Relaxed structures: In2AlAs3

Biaxial strain was applied to In2AlAs3 in the (010) plane. Positive strain is tensile. Indices refer to the conventional cell of the ordered crystal (Cc). On the cubic axes of the simpler crystal in which Al and In aren't told apart, (010) is of the type {110}. The atoms and the rest of the lattice relaxed, so that the only stress is the imposed one.

In2AlAs3 (Cc), -2% biaxial strain in the (010) plane, relaxed in PBEsol (VASP):
{"group": "Cc", "cell": {"a": 7.132, "b": 12.809, "c": 7.132, "beta": 109.4}, "sites": [["Al", "4a", 0.4179, 0.4194, 0.9984], ["As", "4a", 0.03, 0.0742, 0.862], ["As", "4a", 0.0341, 0.2403, 0.3835], ["As", "4a", 0.0565, 0.4152, 0.8846], ["In", "4a", 0.4178, 0.0841, 0.9984], ["In", "4a", 0.4187, 0.2544, 0.4981]]}

In2AlAs3 (Cc), -1% biaxial strain in the (010) plane, relaxed in PBEsol (VASP):
{"group": "Cc", "cell": {"a": 7.205, "b": 12.71, "c": 7.204, "beta": 109.4}, "sites": [["Al", "4a", 0.4172, 0.4194, 0.999], ["As", "4a", 0.0308, 0.0743, 0.8613], ["As", "4a", 0.035, 0.2403, 0.3826], ["As", "4a", 0.0573, 0.4153, 0.8837], ["In", "4a", 0.417, 0.084, 0.9994], ["In", "4a", 0.4178, 0.2542, 0.4991]]}

In2AlAs3 (Cc), +1% biaxial strain in the (010) plane, relaxed in PBEsol (VASP):
{"group": "Cc", "cell": {"a": 7.35, "b": 12.536, "c": 7.35, "beta": 109.4}, "sites": [["Al", "4a", 0.084, 0.0803, 0.5002], ["As", "4a", 0.4414, 0.0845, 0.6178], ["As", "4a", 0.4635, 0.2597, 0.1189], ["As", "4a", 0.4679, 0.4255, 0.6398], ["In", "4a", 0.0838, 0.2463, 0.9993], ["In", "4a", 0.0844, 0.4161, 0.4989]]}

In2AlAs3 (Cc), +2% biaxial strain in the (010) plane, relaxed in PBEsol (VASP):
{"group": "Cc", "cell": {"a": 7.423, "b": 12.46, "c": 7.423, "beta": 109.4}, "sites": [["Al", "4a", 0.0845, 0.0803, 0.4999], ["As", "4a", 0.4409, 0.0844, 0.6185], ["As", "4a", 0.4629, 0.2597, 0.1195], ["As", "4a", 0.4673, 0.4255, 0.6402], ["In", "4a", 0.0844, 0.2464, 0.9986], ["In", "4a", 0.0849, 0.4162, 0.4983]]}

In2AlAs3 (Cc), +2% biaxial strain in the (010) plane, other dimensions held, relaxed in PBEsol (VASP):
{"group": "Cc", "cell": {"a": 7.423, "b": 12.619, "c": 7.423, "beta": 109.4}, "sites": [["Al", "4a", 0.0842, 0.0804, 0.5003], ["As", "4a", 0.4414, 0.0844, 0.6181], ["As", "4a", 0.4635, 0.2597, 0.1191], ["As", "4a", 0.4677, 0.4254, 0.6396], ["In", "4a", 0.0839, 0.2464, 0.9991], ["In", "4a", 0.0842, 0.4161, 0.4988]]}
